Relaxed structures: Ti

In pure Ti, one Ti atom in 36 was replaced by V, Zr or In. All runs used one cell of 36 atoms, in which the atoms and the lattice relaxed.

V substituting for Ti in Ti (P63/mmc), 1 in 36, relaxed in PBEsol:
{"group": "P-6m2", "cell": {"a": 8.676, "c": 9.181}, "sites": [["Ti", "1b", 0, 0, 0.5], ["Ti", "1c", "1/3", "2/3", 0], ["Ti", "1d", "1/3", "2/3", 0.5], ["Ti", "1e", "2/3", "1/3", 0], ["Ti", "1f", "2/3", "1/3", 0.5], ["Ti", "6l", 0.3312, 0.0014, 0], ["Ti", "6m", 0.0006, 0.3339, 0.5], ["Ti", "6n", 0.1094, 0.2187, 0.2477], ["Ti", "6n", 0.1116, 0.5558, 0.2487], ["Ti", "6n", 0.4456, 0.2228, 0.2503], ["V", "1a", 0, 0, 0]]}

Zr substituting for Ti in Ti (P63/mmc), 1 in 36, relaxed in PBEsol:
{"group": "P-6m2", "cell": {"a": 8.725, "c": 9.223}, "sites": [["Ti", "1b", 0, 0, 0.5], ["Ti", "1c", "1/3", "2/3", 0], ["Ti", "1d", "1/3", "2/3", 0.5], ["Ti", "1e", "2/3", "1/3", 0], ["Ti", "1f", "2/3", "1/3", 0.5], ["Ti", "6l", 0.0023, 0.3391, 0], ["Ti", "6m", 0.3345, 0.0012, 0.5], ["Ti", "6n", 0.1109, 0.5554, 0.2514], ["Ti", "6n", 0.1135, 0.2269, 0.2543], ["Ti", "6n", 0.4438, 0.2219, 0.2494], ["Zr", "1a", 0, 0, 0]]}

In substituting for Ti in Ti (P63/mmc), 1 in 36, relaxed in PBEsol:
{"group": "P-6m2", "cell": {"a": 8.708, "c": 9.227}, "sites": [["In", "1a", 0, 0, 0], ["Ti", "1b", 0, 0, 0.5], ["Ti", "1c", "1/3", "2/3", 0], ["Ti", "1d", "1/3", "2/3", 0.5], ["Ti", "1e", "2/3", "1/3", 0], ["Ti", "1f", "2/3", "1/3", 0.5], ["Ti", "6l", 0.3356, 0.0026, 0], ["Ti", "6m", 0.334, 0.0001, 0.5], ["Ti", "6n", 0.1103, 0.5551, 0.2502], ["Ti", "6n", 0.1123, 0.2247, 0.2541], ["Ti", "6n", 0.447, 0.2235, 0.2525]]}
